Relaxed structures: Ti4AuC2As

In Ti4AuC2As, every Ti atom was replaced by Zr or Hf. Each began in the structure of Ti4AuC2As, and the atoms and the lattice relaxed within its symmetry.

Zr4AuC2As (P-6m2), relaxed in PBEsol (GPAW):
{"group": "P-6m2", "cell": {"a": 3.366, "c": 13.232}, "sites": [["As", "1b", 0, 0, 0.5], ["Au", "1e", "2/3", "1/3", 0], ["C", "2h", "1/3", "2/3", 0.2591], ["Zr", "2g", 0, 0, 0.1639], ["Zr", "2i", "2/3", "1/3", 0.3548]]}

Hf4AuC2As (P-6m2), relaxed in r2SCAN (VASP):
{"group": "P-6m2", "cell": {"a": 3.364, "c": 13.082}, "sites": [["As", "1b", 0, 0, 0.5], ["Au", "1e", "2/3", "1/3", 0], ["C", "2h", "1/3", "2/3", 0.2618], ["Hf", "2g", 0, 0, 0.1645], ["Hf", "2i", "2/3", "1/3", 0.3558]]}

Hf4AuC2As (P-6m2), relaxed in PBEsol (GPAW):
{"group": "P-6m2", "cell": {"a": 3.329, "c": 13.184}, "sites": [["As", "1b", 0, 0, 0.5], ["Au", "1e", "2/3", "1/3", 0], ["C", "2h", "1/3", "2/3", 0.2606], ["Hf", "2g", 0, 0, 0.1648], ["Hf", "2i", "2/3", "1/3", 0.3544]]}

Zr4AuC2As (P-6m2), held on the lattice of Ti4AuC2As, relaxed in r2SCAN (VASP):
{"group": "P-6m2", "cell": {"a": 3.137, "c": 12.776}, "sites": [["As", "1b", 0, 0, 0.5], ["Au", "1e", "2/3", "1/3", 0], ["C", "2h", "1/3", "2/3", 0.257], ["Zr", "2g", 0, 0, 0.16], ["Zr", "2i", "2/3", "1/3", 0.355]]}

Zr4AuC2As (P-6m2), held on the lattice of Ti4AuC2As, relaxed in PBEsol (GPAW):
{"group": "P-6m2", "cell": {"a": 3.088, "c": 12.846}, "sites": [["As", "1b", 0, 0, 0.5], ["Au", "1e", "2/3", "1/3", 0], ["C", "2h", "1/3", "2/3", 0.2561], ["Zr", "2g", 0, 0, 0.1602], ["Zr", "2i", "2/3", "1/3", 0.3535]]}
